Relaxed structures: CoCuSn2

Biaxial strain was applied to CoCuSn2 in the (11-20) plane. Positive strain is tensile. The atoms and the rest of the lattice relaxed, so that the only stress is the imposed one.

CoCuSn2 (P-3m1), relaxed in optB86b-vdW (VASP):
{"group": "P-3m1", "cell": {"a": 4.002, "c": 5.101}, "sites": [["Co", "1a", 0, 0, 0], ["Cu", "1b", 0, 0, 0.5], ["Sn", "2d", "1/3", "2/3", 0.2283]]}

CoCuSn2 (P-3m1), relaxed in MS2 (VASP):
{"group": "P-3m1", "cell": {"a": 3.964, "c": 5.027}, "sites": [["Co", "1a", 0, 0, 0], ["Cu", "1b", 0, 0, 0.5], ["Sn", "2d", "1/3", "2/3", 0.2299]]}

CoCuSn2 (P-3m1), relaxed in PBE (CP2K):
{"group": "P-3m1", "cell": {"a": 4.08, "c": 5.149}, "sites": [["Co", "1a", 0, 0, 0], ["Cu", "1b", 0, 0, 0.5], ["Sn", "2d", "1/3", "2/3", 0.2298]]}

CoCuSn2 (P-3m1), -0.8% biaxial strain in the (11-20) plane, relaxed in PBEsol (Quantum ESPRESSO) (doubtful):
{"group": "C2/m", "cell": {"a": 6.827, "b": 4.011, "c": 5.003, "beta": 90.0}, "sites": [["Co", "2a", 0, 0, 0], ["Cu", "2c", 0, 0, 0.5], ["Sn", "4i", 0.1643, 0.5, 0.7705]]}

CoCuSn2 (P-3m1), -0.8% biaxial strain in the (11-20) plane, relaxed in optB86b-vdW (VASP):
{"group": "C2/m", "cell": {"a": 6.875, "b": 4.037, "c": 5.061, "beta": 90.0}, "sites": [["Co", "2a", 0, 0, 0], ["Cu", "2c", 0, 0, 0.5], ["Sn", "4i", 0.1644, 0.5, 0.7714]]}

CoCuSn2 (P-3m1), -0.8% biaxial strain in the (11-20) plane, relaxed in PBE (CP2K):
{"group": "C2/m", "cell": {"a": 7.011, "b": 4.117, "c": 5.108, "beta": 90.0}, "sites": [["Co", "2a", 0, 0, 0], ["Cu", "2c", 0, 0, 0.5], ["Sn", "4i", 0.1644, 0.5, 0.7702]]}

CoCuSn2 (P-3m1), -1.6% biaxial strain in the (11-20) plane, relaxed in PBEsol (Quantum ESPRESSO) (doubtful):
{"group": "C2/m", "cell": {"a": 6.772, "b": 4.047, "c": 4.962, "beta": 90.0}, "sites": [["Co", "2a", 0, 0, 0], ["Cu", "2c", 0, 0, 0.5], ["Sn", "4i", 0.162, 0.5, 0.7702]]}

CoCuSn2 (P-3m1), -1.6% biaxial strain in the (11-20) plane, relaxed in optB86b-vdW (VASP):
{"group": "C2/m", "cell": {"a": 6.82, "b": 4.072, "c": 5.02, "beta": 90.0}, "sites": [["Co", "2a", 0, 0, 0], ["Cu", "2c", 0, 0, 0.5], ["Sn", "4i", 0.1622, 0.5, 0.7711]]}

CoCuSn2 (P-3m1), -1.6% biaxial strain in the (11-20) plane, relaxed in PBE (CP2K):
{"group": "C2/m", "cell": {"a": 6.954, "b": 4.151, "c": 5.067, "beta": 90.0}, "sites": [["Co", "2a", 0, 0, 0], ["Cu", "2c", 0, 0, 0.5], ["Sn", "4i", 0.1623, 0.5, 0.7699]]}

CoCuSn2 (P-3m1), -2.4% biaxial strain in the (11-20) plane, relaxed in PBEsol (Quantum ESPRESSO) (doubtful):
{"group": "C2/m", "cell": {"a": 6.717, "b": 4.078, "c": 4.922, "beta": 90.0}, "sites": [["Co", "2a", 0, 0, 0], ["Cu", "2c", 0, 0, 0.5], ["Sn", "4i", 0.16, 0.5, 0.7698]]}

CoCuSn2 (P-3m1), -2.4% biaxial strain in the (11-20) plane, relaxed in optB86b-vdW (VASP):
{"group": "C2/m", "cell": {"a": 6.765, "b": 4.106, "c": 4.979, "beta": 90.0}, "sites": [["Co", "2a", 0, 0, 0], ["Cu", "2c", 0, 0, 0.5], ["Sn", "4i", 0.1601, 0.5, 0.7707]]}

CoCuSn2 (P-3m1), -2.4% biaxial strain in the (11-20) plane, relaxed in MS2 (VASP):
{"group": "C2/m", "cell": {"a": 6.7, "b": 4.065, "c": 4.906, "beta": 90.0}, "sites": [["Co", "2a", 0, 0, 0], ["Cu", "2c", 0, 0, 0.5], ["Sn", "4i", 0.1601, 0.5, 0.7688]]}

CoCuSn2 (P-3m1), -2.4% biaxial strain in the (11-20) plane, relaxed in PBE (CP2K):
{"group": "C2/m", "cell": {"a": 6.898, "b": 4.184, "c": 5.025, "beta": 90.0}, "sites": [["Co", "2a", 0, 0, 0], ["Cu", "2c", 0, 0, 0.5], ["Sn", "4i", 0.1602, 0.5, 0.7696]]}

CoCuSn2 (P-3m1), -2.4% biaxial strain in the (11-20) plane, other dimensions held, relaxed in PBEsol (Quantum ESPRESSO) (doubtful):
{"group": "C2/m", "cell": {"a": 6.717, "b": 3.974, "c": 4.922, "beta": 90.0}, "sites": [["Co", "2a", 0, 0, 0], ["Cu", "2c", 0, 0, 0.5], ["Sn", "4i", 0.1633, 0.5, 0.7684]]}

CoCuSn2 (P-3m1), -2.4% biaxial strain in the (11-20) plane, other dimensions held, relaxed in optB86b-vdW (VASP):
{"group": "C2/m", "cell": {"a": 6.765, "b": 4.002, "c": 4.979, "beta": 90.0}, "sites": [["Co", "2a", 0, 0, 0], ["Cu", "2c", 0, 0, 0.5], ["Sn", "4i", 0.1634, 0.5, 0.7693]]}

CoCuSn2 (P-3m1), -2.4% biaxial strain in the (11-20) plane, other dimensions held, relaxed in PBE (CP2K):
{"group": "C2/m", "cell": {"a": 6.898, "b": 4.08, "c": 5.025, "beta": 90.0}, "sites": [["Co", "2a", 0, 0, 0], ["Cu", "2c", 0, 0, 0.5], ["Sn", "4i", 0.1633, 0.5, 0.7682]]}
